Relaxed structures: HfWO5

A uniaxial stress strained HfWO5 along [001]. Positive strain is tensile. Indices refer to the conventional cell of the ordered crystal (Pm). The atoms and the rest of the lattice relaxed, so that the only stress is the imposed one.

HfWO5 (Pm), -1.2% uniaxial strain along [001], relaxed in r2SCAN:
{"group": "Pm", "cell": {"a": 3.894, "b": 3.779, "c": 6.452, "beta": 97.25}, "sites": [["Hf", "1a", 0.2927, 0, 0.2148], ["O", "1a", 0.2052, 0, 0.8335], ["O", "1a", 0.6141, 0, 0.5069], ["O", "1a", 0.7471, 0, 0.0904], ["O", "1b", 0.2119, 0.5, 0.2777], ["O", "1b", 0.6964, 0.5, 0.7941], ["W", "1a", 0.7326, 0, 0.7825]]}

HfWO5 (Pm), -1.2% uniaxial strain along [001], relaxed in PBEsol:
{"group": "Pm", "cell": {"a": 3.891, "b": 3.781, "c": 6.472, "beta": 97.86}, "sites": [["Hf", "1a", 0.2963, 0, 0.2126], ["O", "1a", 0.2056, 0, 0.8348], ["O", "1a", 0.6052, 0, 0.5082], ["O", "1a", 0.7508, 0, 0.0914], ["O", "1b", 0.2163, 0.5, 0.2741], ["O", "1b", 0.697, 0.5, 0.7948], ["W", "1a", 0.7288, 0, 0.7841]]}

HfWO5 (Pm), +1.2% uniaxial strain along [001], relaxed in r2SCAN:
{"group": "Pm", "cell": {"a": 3.87, "b": 3.782, "c": 6.608, "beta": 98.67}, "sites": [["Hf", "1a", 0.3055, 0, 0.2127], ["O", "1a", 0.1992, 0, 0.8345], ["O", "1a", 0.6072, 0, 0.5123], ["O", "1a", 0.7553, 0, 0.0892], ["O", "1b", 0.2275, 0.5, 0.2725], ["O", "1b", 0.6844, 0.5, 0.7955], ["W", "1a", 0.721, 0, 0.7833]]}

HfWO5 (Pm), +1.2% uniaxial strain along [001], relaxed in PBEsol:
{"group": "Pm", "cell": {"a": 3.868, "b": 3.786, "c": 6.629, "beta": 99.43}, "sites": [["Hf", "1a", 0.3102, 0, 0.2106], ["O", "1a", 0.1989, 0, 0.8357], ["O", "1a", 0.5968, 0, 0.5136], ["O", "1a", 0.7598, 0, 0.0902], ["O", "1b", 0.2341, 0.5, 0.2686], ["O", "1b", 0.684, 0.5, 0.7963], ["W", "1a", 0.7163, 0, 0.7851]]}

HfWO5 (Pm), +2.4% uniaxial strain along [001], relaxed in r2SCAN:
{"group": "Pm", "cell": {"a": 3.858, "b": 3.784, "c": 6.686, "beta": 99.41}, "sites": [["Hf", "1a", 0.3119, 0, 0.2116], ["O", "1a", 0.1961, 0, 0.8351], ["O", "1a", 0.6027, 0, 0.515], ["O", "1a", 0.7595, 0, 0.0886], ["O", "1b", 0.2365, 0.5, 0.2701], ["O", "1b", 0.6785, 0.5, 0.796], ["W", "1a", 0.7148, 0, 0.7836]]}

HfWO5 (Pm), +2.4% uniaxial strain along [001], relaxed in PBEsol:
{"group": "Pm", "cell": {"a": 3.857, "b": 3.788, "c": 6.708, "beta": 100.24}, "sites": [["Hf", "1a", 0.3173, 0, 0.2097], ["O", "1a", 0.1954, 0, 0.8362], ["O", "1a", 0.5916, 0, 0.5161], ["O", "1a", 0.7645, 0, 0.0895], ["O", "1b", 0.2443, 0.5, 0.2663], ["O", "1b", 0.6774, 0.5, 0.7968], ["W", "1a", 0.7096, 0, 0.7854]]}

HfWO5 (Pm), +2.4% uniaxial strain along [001], other dimensions held, relaxed in r2SCAN:
{"group": "Pm", "cell": {"a": 3.884, "b": 3.78, "c": 6.687, "beta": 98.15}, "sites": [["Hf", "1a", 0.307, 0, 0.2129], ["O", "1a", 0.1977, 0, 0.8334], ["O", "1a", 0.606, 0, 0.5149], ["O", "1a", 0.7544, 0, 0.0876], ["O", "1b", 0.2289, 0.5, 0.2726], ["O", "1b", 0.6846, 0.5, 0.796], ["W", "1a", 0.7214, 0, 0.7826]]}

HfWO5 (Pm), +2.4% uniaxial strain along [001], other dimensions held, relaxed in PBEsol:
{"group": "Pm", "cell": {"a": 3.882, "b": 3.783, "c": 6.708, "beta": 98.84}, "sites": [["Hf", "1a", 0.3112, 0, 0.2108], ["O", "1a", 0.1977, 0, 0.8348], ["O", "1a", 0.596, 0, 0.516], ["O", "1a", 0.7587, 0, 0.0884], ["O", "1b", 0.235, 0.5, 0.2693], ["O", "1b", 0.6845, 0.5, 0.7965], ["W", "1a", 0.7169, 0, 0.7842]]}
